Relaxed structures: Pd3Sn

In Pd3Sn, a fraction x of the Pd atoms was replaced by Cu. Every composition used one cell of 8 atoms with 6 of these sites, and the atoms and the lattice relaxed.

CuPd2Sn (P4/mmm), relaxed in PBEsol (VASP):
{"group": "P4/mmm", "cell": {"a": 3.974, "c": 3.817}, "sites": [["Cu", "1c", 0.5, 0.5, 0], ["Pd", "2e", 0, 0.5, 0.5], ["Sn", "1a", 0, 0, 0]]}

Cu2PdSn (P4/mmm), relaxed in PBEsol (VASP):
{"group": "P4/mmm", "cell": {"a": 3.878, "c": 3.849}, "sites": [["Cu", "2e", 0, 0.5, 0.5], ["Pd", "1c", 0.5, 0.5, 0], ["Sn", "1a", 0, 0, 0]]}

Cu2PdSn (P4/mmm), relaxed in LDA (Quantum ESPRESSO):
{"group": "P4/mmm", "cell": {"a": 3.842, "c": 3.798}, "sites": [["Cu", "2e", 0, 0.5, 0.5], ["Pd", "1c", 0.5, 0.5, 0], ["Sn", "1a", 0, 0, 0]]}

Cu3Sn (Pm-3m), relaxed in LDA (Quantum ESPRESSO):
{"group": "Pm-3m", "cell": {"a": 3.767}, "sites": [["Cu", "3c", 0, 0.5, 0.5], ["Sn", "1a", 0, 0, 0]]}
